Relaxed structures: Ge

Films of Ge were cut with (001), (100), (110) or (101) faces. Hydrogen caps every broken bond. The in-plane lattice was held at the bulk's, and all atoms relaxed.

Ge (P42/mnm), relaxed in HSE06:
{"group": "P4_2/mnm", "cell": {"a": 5.593, "c": 10.02}, "sites": [["Ge", "4d", 0, 0.5, 0.25], ["Ge", "8j", 0.1559, 0.1559, 0.1237]]}

The (001) surface of Ge (P42/mnm), 10.0 Å film, hydrogen-capped, relaxed in HSE06:
16
Lattice="5.5934 0 0 0 5.5934 0 0 0 23.6576" pbc="T T F"
H 4.06 1.534 6.623
H 1.534 4.06 6.623
Ge 3.666 1.927 8.059
Ge 1.927 3.666 8.059
Ge 2.797 0 9.33
Ge 0 2.797 9.33
Ge 0.87 0.87 10.591
Ge 4.723 4.723 10.591
Ge 0.87 0.87 13.066
Ge 4.723 4.723 13.066
Ge 2.797 0 14.328
Ge 0 2.797 14.328
Ge 3.666 1.927 15.599
Ge 1.927 3.666 15.599
H 4.06 1.534 17.035
H 1.534 4.06 17.035

The (001) surface of Ge (P42/mnm), 10.0 Å film, hydrogen-capped, relaxed in PBEsol:
16
Lattice="5.5782 0 0 0 5.5782 0 0 0 23.6576" pbc="T T F"
H 4.05 1.528 6.62
H 1.528 4.05 6.62
Ge 3.656 1.922 8.066
Ge 1.922 3.656 8.066
Ge 2.789 0 9.333
Ge 0 2.789 9.333
Ge 0.868 0.868 10.593
Ge 4.71 4.71 10.593
Ge 0.868 0.868 13.065
Ge 4.71 4.71 13.065
Ge 2.789 0 14.325
Ge 0 2.789 14.325
Ge 3.656 1.922 15.592
Ge 1.922 3.656 15.592
H 4.05 1.528 17.038
H 1.528 4.05 17.038

The (001) surface of Ge (P42/mnm), 10.0 Å film, hydrogen-capped, relaxed in r2SCAN:
16
Lattice="5.5779 0 0 0 5.5779 0 0 0 23.6576" pbc="T T F"
H 4.051 1.527 6.629
H 1.527 4.051 6.629
Ge 3.656 1.921 8.061
Ge 1.921 3.656 8.061
Ge 2.789 0 9.331
Ge 0 2.789 9.331
Ge 0.869 0.869 10.593
Ge 4.709 4.709 10.593
Ge 0.869 0.869 13.065
Ge 4.709 4.709 13.065
Ge 2.789 0 14.326
Ge 0 2.789 14.326
Ge 3.656 1.921 15.597
Ge 1.921 3.656 15.597
H 4.051 1.527 17.029
H 1.527 4.051 17.029

The (100) surface of Ge (P42/mnm), 11.2 Å film, hydrogen-capped, relaxed in HSE06:
32
Lattice="5.5934 0 0 0 10.0199 0 0 0 25.5444" pbc="T T F"
H 2.326 3.206 6.362
H 2.326 6.814 6.362
H 5.086 1.535 7.52
H 5.086 8.485 7.52
Ge 1.893 3.784 7.723
Ge 1.893 6.235 7.723
Ge 0.03 2.494 8.601
Ge 0.03 7.526 8.601
Ge 3.684 3.763 9.411
Ge 3.684 6.257 9.411
Ge 0.905 1.24 10.517
Ge 0.905 8.78 10.517
Ge 2.828 2.515 11.365
Ge 2.828 7.505 11.365
Ge 4.747 1.241 12.249
Ge 4.747 8.778 12.249
Ge 1.95 3.769 13.295
Ge 1.95 6.251 13.295
Ge 0.032 2.495 14.18
Ge 0.032 7.525 14.18
Ge 3.701 3.77 15.028
Ge 3.701 6.25 15.028
Ge 0.888 1.247 16.133
Ge 0.888 8.773 16.133
Ge 2.827 2.516 16.943
Ge 2.827 7.504 16.943
Ge 4.69 1.226 17.822
Ge 4.69 8.794 17.822
H 2.29 3.475 18.024
H 2.29 6.545 18.024
H 5.123 1.804 19.182
H 5.123 8.216 19.182

The (100) surface of Ge (P42/mnm), 11.2 Å film, hydrogen-capped, relaxed in PBEsol:
32
Lattice="5.5782 0 0 0 10.0156 0 0 0 25.5444" pbc="T T F"
H 2.327 3.204 6.373
H 2.327 6.812 6.373
H 5.063 1.532 7.526
H 5.063 8.483 7.526
Ge 1.889 3.784 7.742
Ge 1.889 6.231 7.742
Ge 0.03 2.495 8.613
Ge 0.03 7.521 8.613
Ge 3.677 3.763 9.425
Ge 3.677 6.252 9.425
Ge 0.903 1.239 10.521
Ge 0.903 8.777 10.521
Ge 2.82 2.513 11.369
Ge 2.82 7.502 11.369
Ge 4.733 1.24 12.252
Ge 4.733 8.775 12.252
Ge 1.944 3.767 13.293
Ge 1.944 6.248 13.293
Ge 0.031 2.494 14.175
Ge 0.031 7.521 14.175
Ge 3.692 3.769 15.024
Ge 3.692 6.247 15.024
Ge 0.888 1.245 16.119
Ge 0.888 8.771 16.119
Ge 2.819 2.513 16.931
Ge 2.819 7.503 16.931
Ge 4.678 1.223 17.803
Ge 4.678 8.792 17.803
H 2.274 3.475 18.018
H 2.274 6.54 18.018
H 5.116 1.804 19.171
H 5.116 8.212 19.171

The (100) surface of Ge (P42/mnm), 11.2 Å film, hydrogen-capped, relaxed in r2SCAN:
32
Lattice="5.5779 0 0 0 10.0171 0 0 0 25.5444" pbc="T T F"
H 2.324 3.21 6.382
H 2.324 6.807 6.382
H 5.068 1.545 7.531
H 5.068 8.472 7.531
Ge 1.89 3.785 7.739
Ge 1.89 6.232 7.739
Ge 0.031 2.495 8.612
Ge 0.031 7.522 8.612
Ge 3.677 3.763 9.424
Ge 3.677 6.254 9.424
Ge 0.901 1.239 10.521
Ge 0.901 8.778 10.521
Ge 2.818 2.514 11.369
Ge 2.818 7.503 11.369
Ge 4.731 1.24 12.252
Ge 4.731 8.777 12.252
Ge 1.942 3.768 13.292
Ge 1.942 6.249 13.292
Ge 0.029 2.494 14.175
Ge 0.029 7.523 14.175
Ge 3.69 3.77 15.024
Ge 3.69 6.247 15.024
Ge 0.889 1.245 16.12
Ge 0.889 8.772 16.12
Ge 2.82 2.513 16.933
Ge 2.82 7.504 16.933
Ge 4.679 1.223 17.805
Ge 4.679 8.794 17.805
H 2.279 3.464 18.013
H 2.279 6.553 18.013
H 5.113 1.798 19.163
H 5.113 8.219 19.163

The (110) surface of Ge (P42/mnm), 9.2 Å film, hydrogen-capped, relaxed in HSE06:
40
Lattice="10.0199 0 0 0 7.9103 0 0 0 23.3928" pbc="T T F"
H 3.199 1.878 6.527
H 6.821 1.878 6.527
H 3.199 6.032 6.527
H 6.821 6.032 6.527
H 1.497 3.955 7.418
H 8.523 3.955 7.418
Ge 3.782 1.227 7.795
Ge 6.238 1.227 7.795
Ge 3.782 6.683 7.795
Ge 6.238 6.683 7.795
Ge 1.232 3.955 8.941
Ge 8.788 3.955 8.941
Ge 2.484 1.982 9.722
Ge 7.536 1.982 9.722
Ge 2.484 5.928 9.722
Ge 7.536 5.928 9.722
Ge 1.237 0 10.467
Ge 8.783 0 10.467
Ge 3.763 2.721 11.696
Ge 6.257 2.721 11.696
Ge 3.763 5.19 11.696
Ge 6.257 5.19 11.696
Ge 1.237 0 12.925
Ge 8.783 0 12.925
Ge 2.484 1.982 13.671
Ge 7.536 1.982 13.671
Ge 2.484 5.928 13.671
Ge 7.536 5.928 13.671
Ge 1.232 3.955 14.452
Ge 8.788 3.955 14.452
Ge 3.782 1.227 15.598
Ge 6.238 1.227 15.598
Ge 3.782 6.683 15.598
Ge 6.238 6.683 15.598
H 1.497 3.955 15.975
H 8.523 3.955 15.975
H 3.199 1.878 16.866
H 6.821 1.878 16.866
H 3.199 6.032 16.866
H 6.821 6.032 16.866

The (110) surface of Ge (P42/mnm), 9.2 Å film, hydrogen-capped, relaxed in PBEsol:
40
Lattice="10.0156 0 0 0 7.8888 0 0 0 23.3928" pbc="T T F"
H 3.193 1.886 6.537
H 6.823 1.886 6.537
H 3.193 6.003 6.537
H 6.823 6.003 6.537
H 1.508 3.944 7.417
H 8.508 3.944 7.417
Ge 3.781 1.225 7.809
Ge 6.234 1.225 7.809
Ge 3.781 6.664 7.809
Ge 6.234 6.664 7.809
Ge 1.231 3.944 8.949
Ge 8.785 3.944 8.949
Ge 2.482 1.977 9.728
Ge 7.533 1.977 9.728
Ge 2.482 5.911 9.728
Ge 7.533 5.911 9.728
Ge 1.236 0 10.47
Ge 8.779 0 10.47
Ge 3.762 2.711 11.696
Ge 6.254 2.711 11.696
Ge 3.762 5.177 11.696
Ge 6.254 5.177 11.696
Ge 1.236 0 12.923
Ge 8.779 0 12.923
Ge 2.482 1.977 13.665
Ge 7.533 1.977 13.665
Ge 2.482 5.911 13.665
Ge 7.533 5.911 13.665
Ge 1.231 3.944 14.444
Ge 8.785 3.944 14.444
Ge 3.781 1.225 15.584
Ge 6.234 1.225 15.584
Ge 3.781 6.664 15.584
Ge 6.234 6.664 15.584
H 1.508 3.944 15.976
H 8.508 3.944 15.976
H 3.193 1.886 16.856
H 6.823 1.886 16.856
H 3.193 6.003 16.856
H 6.823 6.003 16.856

The (110) surface of Ge (P42/mnm), 9.2 Å film, hydrogen-capped, relaxed in r2SCAN:
40
Lattice="10.0171 0 0 0 7.8883 0 0 0 23.3928" pbc="T T F"
H 3.205 1.871 6.539
H 6.812 1.871 6.539
H 3.205 6.017 6.539
H 6.812 6.017 6.539
H 1.487 3.944 7.435
H 8.53 3.944 7.435
Ge 3.782 1.225 7.808
Ge 6.235 1.225 7.808
Ge 3.782 6.663 7.808
Ge 6.235 6.663 7.808
Ge 1.23 3.944 8.954
Ge 8.788 3.944 8.954
Ge 2.483 1.976 9.727
Ge 7.534 1.976 9.727
Ge 2.483 5.912 9.727
Ge 7.534 5.912 9.727
Ge 1.236 0 10.469
Ge 8.782 0 10.469
Ge 3.762 2.71 11.696
Ge 6.255 2.71 11.696
Ge 3.762 5.178 11.696
Ge 6.255 5.178 11.696
Ge 1.236 0 12.923
Ge 8.782 0 12.923
Ge 2.483 1.976 13.666
Ge 7.534 1.976 13.666
Ge 2.483 5.912 13.666
Ge 7.534 5.912 13.666
Ge 1.23 3.944 14.438
Ge 8.788 3.944 14.438
Ge 3.782 1.225 15.585
Ge 6.235 1.225 15.585
Ge 3.782 6.663 15.585
Ge 6.235 6.663 15.585
H 1.487 3.944 15.958
H 8.53 3.944 15.958
H 3.205 1.871 16.853
H 6.812 1.871 16.853
H 3.205 6.017 16.853
H 6.812 6.017 16.853

The (101) surface of Ge (P42/mnm), 9.7 Å film, hydrogen-capped, relaxed in HSE06:
32
Lattice="11.4754 0 0 0 5.5934 0 0 0 23.5098" pbc="T T F"
H 8.27 0.477 6.482
H 2.532 2.319 6.482
H 6.247 3.3 6.7
H 0.509 5.09 6.7
Ge 8.122 0.898 7.957
Ge 2.385 1.898 7.957
Ge 0.822 0.033 8.111
Ge 6.559 2.764 8.111
Ge 10.264 0.898 9.18
Ge 4.527 1.899 9.18
Ge 1.527 3.677 9.427
Ge 7.265 4.713 9.427
Ge 10.972 2.813 10.538
Ge 5.234 5.577 10.538
Ge 3.678 3.663 10.676
Ge 9.415 4.727 10.676
Ge 5.385 0.867 12.834
Ge 11.122 1.93 12.834
Ge 9.566 0.017 12.972
Ge 3.828 2.78 12.972
Ge 7.535 0.88 14.083
Ge 1.797 1.916 14.083
Ge 10.273 3.694 14.33
Ge 4.536 4.696 14.33
Ge 8.241 2.829 15.398
Ge 2.503 5.561 15.398
Ge 0.94 3.695 15.553
Ge 6.678 4.695 15.553
H 2.815 0.503 16.81
H 8.553 2.293 16.81
H 0.793 3.274 17.028
H 6.53 5.116 17.028

The (101) surface of Ge (P42/mnm), 9.7 Å film, hydrogen-capped, relaxed in PBEsol:
32
Lattice="11.4642 0 0 0 5.5782 0 0 0 23.5098" pbc="T T F"
H 8.25 0.467 6.485
H 2.518 2.322 6.485
H 6.241 3.303 6.702
H 0.509 5.065 6.702
Ge 8.105 0.894 7.969
Ge 2.373 1.895 7.969
Ge 0.817 0.032 8.122
Ge 6.549 2.757 8.122
Ge 10.249 0.892 9.183
Ge 4.517 1.897 9.183
Ge 1.521 3.669 9.437
Ge 7.253 4.699 9.437
Ge 10.958 2.802 10.54
Ge 5.226 5.566 10.54
Ge 3.672 3.659 10.68
Ge 9.404 4.709 10.68
Ge 5.382 0.87 12.83
Ge 11.114 1.92 12.83
Ge 9.56 0.013 12.97
Ge 3.828 2.777 12.97
Ge 7.533 0.879 14.072
Ge 1.801 1.91 14.072
Ge 10.269 3.681 14.327
Ge 4.537 4.686 14.327
Ge 8.237 2.821 15.388
Ge 2.505 5.546 15.388
Ge 0.948 3.683 15.541
Ge 6.681 4.684 15.541
H 2.812 0.514 16.807
H 8.544 2.275 16.807
H 0.804 3.256 17.025
H 6.536 5.111 17.025

The (101) surface of Ge (P42/mnm), 9.7 Å film, hydrogen-capped, relaxed in r2SCAN:
32
Lattice="11.4653 0 0 0 5.5779 0 0 0 23.5098" pbc="T T F"
H 8.251 0.471 6.495
H 2.519 2.318 6.495
H 6.239 3.295 6.711
H 0.506 5.071 6.711
Ge 8.106 0.895 7.966
Ge 2.374 1.894 7.966
Ge 0.814 0.033 8.119
Ge 6.547 2.756 8.119
Ge 10.248 0.893 9.183
Ge 4.516 1.896 9.183
Ge 1.519 3.669 9.435
Ge 7.252 4.698 9.435
Ge 10.958 2.802 10.539
Ge 5.225 5.565 10.539
Ge 3.669 3.658 10.68
Ge 9.402 4.708 10.68
Ge 5.385 0.869 12.83
Ge 11.118 1.92 12.83
Ge 9.562 0.013 12.97
Ge 3.829 2.776 12.97
Ge 7.535 0.88 14.075
Ge 1.803 1.909 14.075
Ge 10.272 3.681 14.327
Ge 4.539 4.685 14.327
Ge 8.24 2.822 15.391
Ge 2.507 5.545 15.391
Ge 0.948 3.684 15.544
Ge 6.681 4.683 15.544
H 2.816 0.506 16.798
H 8.548 2.282 16.798
H 0.803 3.26 17.015
H 6.536 5.107 17.015
